Relaxed structures: Ru3NiAl6

In Ru3NiAl6, every Ru atom was replaced by Co, Cu or Rh. Each began in the structure of Ru3NiAl6, and the atoms and the lattice relaxed within its symmetry.

Cu3NiAl6 (Amm2), unstable to distortion according to a learned potential, relaxed in PBEsol:
{"group": "Amm2", "cell": {"a": 3.89, "b": 3.893, "c": 17.794}, "sites": [["Al", "2a", 0, 0, 0.1899], ["Al", "2a", 0, 0, 0.8134], ["Al", "2a", 0, 0, 0.9968], ["Al", "2b", 0.5, 0, 0.3139], ["Al", "2b", 0.5, 0, 0.4966], ["Al", "2b", 0.5, 0, 0.6909], ["Cu", "2a", 0, 0, 0.5931], ["Cu", "2b", 0.5, 0, 0.0937], ["Cu", "2b", 0.5, 0, 0.9053], ["Ni", "2a", 0, 0, 0.4064]]}

Rh3NiAl6 (Amm2), relaxed in PBEsol:
{"group": "Amm2", "cell": {"a": 4.367, "b": 4.366, "c": 14.064}, "sites": [["Al", "2a", 0, 0, 0.0016], ["Al", "2a", 0, 0, 0.192], ["Al", "2a", 0, 0, 0.8051], ["Al", "2b", 0.5, 0, 0.3048], ["Al", "2b", 0.5, 0, 0.5016], ["Al", "2b", 0.5, 0, 0.6922], ["Ni", "2a", 0, 0, 0.6062], ["Rh", "2a", 0, 0, 0.3965], ["Rh", "2b", 0.5, 0, 0.1044], ["Rh", "2b", 0.5, 0, 0.8957]]}

Co3NiAl6 (Amm2), held on the lattice of Ru3NiAl6, spin-polarized, relaxed in PBEsol:
{"group": "Amm2", "cell": {"a": 4.316, "b": 4.315, "c": 14.265}, "sites": [["Al", "2a", 0, 0, 0.0002], ["Al", "2a", 0, 0, 0.189], ["Al", "2a", 0, 0, 0.813], ["Al", "2b", 0.5, 0, 0.3101], ["Al", "2b", 0.5, 0, 0.4992], ["Al", "2b", 0.5, 0, 0.6886], ["Co", "2a", 0, 0, 0.3975], ["Co", "2b", 0.5, 0, 0.1031], ["Co", "2b", 0.5, 0, 0.899], ["Ni", "2a", 0, 0, 0.6004]]}
